Relaxed structures: FeGe2

In FeGe2, every Fe atom was replaced by Mn or Cu. Each began in the structure of FeGe2, and the atoms and the lattice relaxed within its symmetry.

MnGe2 (Fmmm), spin-polarized, not the ground state, relaxed in PBEsol (GPAW):
{"group": "Fmmm", "cell": {"a": 4.948, "b": 8.269, "c": 8.291}, "sites": [["Ge", "8h", 0, 0.1564, 0.5], ["Ge", "8i", 0, 0, 0.1561], ["Mn", "8f", 0.25, 0.25, 0.25]]}

CuGe2 (Fmmm), relaxed in PBEsol (GPAW):
{"group": "Fmmm", "cell": {"a": 5.056, "b": 8.577, "c": 8.676}, "sites": [["Cu", "8f", 0.25, 0.25, 0.25], ["Ge", "8h", 0, 0.1551, 0], ["Ge", "8i", 0, 0, 0.3453]]}
